Relaxed structures: TaNbCN

The amount of O in TaNbCN was varied, by putting it in place of one C atom (next to 2 Nb and 4 Ta) in cells of 32 and 16 atoms. In each cell the atoms and the lattice relaxed.

TaNbCN (Pm), relaxed in PBEsol (Quantum ESPRESSO):
{"group": "Pm", "cell": {"a": 5.147, "b": 2.851, "c": 5.963, "beta": 90.01}, "sites": [["C", "1a", 0.335, 0, 0.4983], ["C", "1a", 0.3368, 0, 0.0016], ["N", "1a", 0.8291, 0, 0.7533], ["N", "1a", 0.8324, 0, 0.2467], ["Nb", "1b", 0.1681, 0.5, 0.7498], ["Nb", "1b", 0.6654, 0.5, 0.5006], ["Ta", "1b", 0.1683, 0.5, 0.2501], ["Ta", "1b", 0.665, 0.5, 0.9996]]}

TaNbCN (Pm), relaxed in MS2 (VASP):
{"group": "Pm", "cell": {"a": 5.179, "b": 2.869, "c": 6.006, "beta": 90.0}, "sites": [["C", "1a", 0.3322, 0, 0.4955], ["C", "1a", 0.3391, 0, 0.0043], ["N", "1a", 0.827, 0, 0.7566], ["N", "1a", 0.8347, 0, 0.2436], ["Nb", "1b", 0.1687, 0.5, 0.7501], ["Nb", "1b", 0.6644, 0.5, 0.5005], ["Ta", "1b", 0.1691, 0.5, 0.2494], ["Ta", "1b", 0.6649, 0.5, 0]]}

O substituting for C (next to 2 Nb and 4 Ta) in TaNbCN (Pm), 12.5% O, relaxed in PBEsol (Quantum ESPRESSO):
32
Lattice="-5.1367 5.7148 0.0009 -5.1367 -5.7148 0.0009 -5.1377 0 5.9424" pbc="T T T"
Ta -6.833 -1.455 0.003
Ta -1.717 -1.426 0.004
Ta -1.717 1.426 0.004
Ta -6.833 1.455 0.003
N -6.009 -2.855 1.465
Nb -9.417 -1.448 1.502
Nb -4.279 -1.427 1.487
N -11.134 0 1.465
N -6.039 0 1.455
Nb -9.417 1.448 1.502
Nb -4.279 1.427 1.487
N -6.009 2.855 1.465
Nb -6.856 -4.288 2.97
C -8.574 -2.856 2.981
Nb -6.857 -1.427 2.968
C -8.556 0 2.964
C -3.417 0 3.005
Nb -6.857 1.427 2.968
C -8.574 2.856 2.981
Nb -6.856 4.288 2.97
Ta -9.417 -4.262 4.441
Ta -9.417 4.262 4.441
N -11.13 -2.857 4.479
Ta -9.415 -1.425 4.458
N -11.155 0 4.489
N -5.977 0 4.486
Ta -9.415 1.425 4.458
N -11.13 2.857 4.479
C -8.544 -2.875 5.933
O -13.662 0 5.927
C -8.541 0 5.934
C -8.544 2.875 5.933

O substituting for C (next to 2 Nb and 4 Ta) in TaNbCN (Pm), 25% O, relaxed in PBEsol (Quantum ESPRESSO):
16
Lattice="0 -5.7305 0 5.1234 -2.8652 -0.0018 -0.002 2.8652 5.9242" pbc="T T T"
Ta 3.433 -7.186 0.001
Ta 3.433 -4.275 0.001
N 4.267 -2.865 1.439
N 4.231 -5.73 1.461
Nb 0.848 -4.278 1.496
Nb 0.848 -1.453 1.496
Nb 3.405 -4.298 2.959
C 1.698 -2.865 2.983
Nb 3.405 -1.433 2.959
C 1.696 0 2.963
Ta 0.85 -1.41 4.427
Ta 0.85 1.41 4.427
N 4.285 -5.73 4.487
N 4.253 -2.865 4.458
O 1.738 -2.865 5.908
C 1.729 0 5.913

O substituting for C (next to 2 Nb and 4 Ta) in TaNbCN (Pm), 25% O, relaxed in MS2 (VASP):
16
Lattice="0 -5.7705 0 5.1543 -2.8853 -0.0017 -0.002 2.8853 5.9651" pbc="T T T"
Ta 3.456 -7.239 -0.001
Ta 3.456 -4.302 -0.001
N 4.241 -5.771 1.45
N 4.283 -2.885 1.429
Nb 0.854 -4.306 1.506
Nb 0.854 -1.464 1.506
Nb 3.422 -4.328 2.98
C 1.697 -2.885 3.024
Nb 3.422 -1.443 2.98
C 1.691 0 3.001
N 4.324 -5.771 4.538
N 4.29 -2.885 4.507
Ta 0.858 -1.417 4.459
Ta 0.858 1.417 4.459
O 1.76 -2.885 5.932
C 1.752 0 5.938
